Relaxed structures: MnPt3

Biaxial strain was applied to MnPt3 in the (001) plane. Positive strain is tensile. The atoms and the rest of the lattice relaxed, so that the only stress is the imposed one.

MnPt3 (P4/mmm), spin-polarized, relaxed in PBEsol (VASP):
{"group": "P4/mmm", "cell": {"a": 2.74, "c": 7.648}, "sites": [["Mn", "1a", 0, 0, 0], ["Pt", "1b", 0, 0, 0.5], ["Pt", "2h", 0.5, 0.5, 0.2335]]}

MnPt3 (P4/mmm), spin-polarized, relaxed in r2SCAN (VASP):
{"group": "P4/mmm", "cell": {"a": 2.77, "c": 7.803}, "sites": [["Mn", "1a", 0, 0, 0], ["Pt", "1b", 0, 0, 0.5], ["Pt", "2h", 0.5, 0.5, 0.237]]}

MnPt3 (P4/mmm), +0.8% biaxial strain in the (001) plane, spin-polarized, relaxed in PBEsol (VASP):
{"group": "P4/mmm", "cell": {"a": 2.762, "c": 7.582}, "sites": [["Mn", "1a", 0, 0, 0], ["Pt", "1b", 0, 0, 0.5], ["Pt", "2h", 0.5, 0.5, 0.2335]]}

MnPt3 (P4/mmm), +0.8% biaxial strain in the (001) plane, spin-polarized, relaxed in r2SCAN (VASP):
{"group": "P4/mmm", "cell": {"a": 2.792, "c": 7.73}, "sites": [["Mn", "1a", 0, 0, 0], ["Pt", "1b", 0, 0, 0.5], ["Pt", "2h", 0.5, 0.5, 0.237]]}

MnPt3 (P4/mmm), +1.6% biaxial strain in the (001) plane, spin-polarized, relaxed in PBEsol (VASP):
{"group": "P4/mmm", "cell": {"a": 2.784, "c": 7.514}, "sites": [["Mn", "1a", 0, 0, 0], ["Pt", "1b", 0, 0, 0.5], ["Pt", "2h", 0.5, 0.5, 0.2334]]}

MnPt3 (P4/mmm), +1.6% biaxial strain in the (001) plane, spin-polarized, relaxed in r2SCAN (VASP):
{"group": "P4/mmm", "cell": {"a": 2.814, "c": 7.655}, "sites": [["Mn", "1a", 0, 0, 0], ["Pt", "1b", 0, 0, 0.5], ["Pt", "2h", 0.5, 0.5, 0.237]]}

MnPt3 (P4/mmm), +2.4% biaxial strain in the (001) plane, spin-polarized, relaxed in PBEsol (VASP):
{"group": "P4/mmm", "cell": {"a": 2.805, "c": 7.445}, "sites": [["Mn", "1a", 0, 0, 0], ["Pt", "1b", 0, 0, 0.5], ["Pt", "2h", 0.5, 0.5, 0.2333]]}

MnPt3 (P4/mmm), +2.4% biaxial strain in the (001) plane, spin-polarized, relaxed in r2SCAN (VASP):
{"group": "P4/mmm", "cell": {"a": 2.837, "c": 7.581}, "sites": [["Mn", "1a", 0, 0, 0], ["Pt", "1b", 0, 0, 0.5], ["Pt", "2h", 0.5, 0.5, 0.237]]}

MnPt3 (P4/mmm), +2.4% biaxial strain in the (001) plane, other dimensions held, spin-polarized, relaxed in PBEsol (VASP):
{"group": "P4/mmm", "cell": {"a": 2.805, "c": 7.649}, "sites": [["Mn", "1a", 0, 0, 0], ["Pt", "1b", 0, 0, 0.5], ["Pt", "2h", 0.5, 0.5, 0.2344]]}

MnPt3 (P4/mmm), +2.4% biaxial strain in the (001) plane, other dimensions held, spin-polarized, relaxed in r2SCAN (VASP):
{"group": "P4/mmm", "cell": {"a": 2.837, "c": 7.803}, "sites": [["Mn", "1a", 0, 0, 0], ["Pt", "1b", 0, 0, 0.5], ["Pt", "2h", 0.5, 0.5, 0.2379]]}
